Relaxed structures: GeBiSbTe4

In GeBiSbTe4, every Bi atom was replaced by Sc, Ga or In. Each began in the structure of GeBiSbTe4, and the atoms and the lattice relaxed within its symmetry.

GeInSbTe4 (I-4m2), held on the lattice of GeBiSbTe4, relaxed in PBE (Quantum ESPRESSO):
{"group": "I-4m2", "cell": {"a": 6.182, "c": 12.142}, "sites": [["Ge", "2a", 0, 0, 0], ["In", "2d", 0, 0.5, 0.75], ["Sb", "2b", 0, 0, 0.5], ["Te", "4e", 0, 0, 0.2455], ["Te", "4f", 0, 0.5, 0.5062]]}
